Relaxed structures: Si3N4

In Si3N4, one N atom in 16 (site 1 of 2) was replaced by C, O or S. All runs used one cell of 28 atoms, in which the atoms and the lattice relaxed.

C substituting for N (site 1 of 2) in Si3N4 (P63/m), 1 in 16, spin-polarized, relaxed in PBE (VASP):
{"group": "P-6", "cell": {"a": 7.723, "c": 5.84}, "sites": [["C", "1b", 0, 0, 0.5], ["N", "1a", 0, 0, 0], ["N", "2h", "1/3", "2/3", 0.25], ["N", "3j", 0.0008, 0.3643, 0], ["N", "3k", 0.3755, 0.0058, 0.5], ["N", "6l", 0.3411, 0.3032, 0.2474], ["Si", "3j", 0.2619, 0.1573, 0], ["Si", "3k", 0.271, 0.1614, 0.5], ["Si", "6l", 0.0736, 0.51, 0.2492]]}

O substituting for N (site 1 of 2) in Si3N4 (P63/m), 1 in 16, spin-polarized, relaxed in PBE (VASP):
{"group": "P-6", "cell": {"a": 7.673, "c": 5.897}, "sites": [["N", "1a", 0, 0, 0], ["N", "2h", "1/3", "2/3", 0.2514], ["N", "3j", 0.3689, 0.0025, 0], ["N", "3k", 0.3683, 0.0031, 0.5], ["N", "6l", 0.335, 0.3009, 0.2493], ["O", "1b", 0, 0, 0.5], ["Si", "3j", 0.2612, 0.1559, 0], ["Si", "3k", 0.2725, 0.1652, 0.5], ["Si", "6l", 0.0736, 0.5099, 0.2501]]}

S substituting for N (site 1 of 2) in Si3N4 (P63/m), 1 in 16, relaxed in PBE (VASP):
{"group": "P-6", "cell": {"a": 7.773, "c": 5.964}, "sites": [["N", "1a", 0, 0, 0], ["N", "2h", "1/3", "2/3", 0.2489], ["N", "3j", 0.0086, 0.363, 0], ["N", "3k", 0.3783, 0.0021, 0.5], ["N", "6l", 0.3541, 0.3065, 0.2413], ["S", "1b", 0, 0, 0.5], ["Si", "3j", 0.2608, 0.156, 0], ["Si", "3k", 0.3161, 0.1879, 0.5], ["Si", "6l", 0.0752, 0.5087, 0.2448]]}
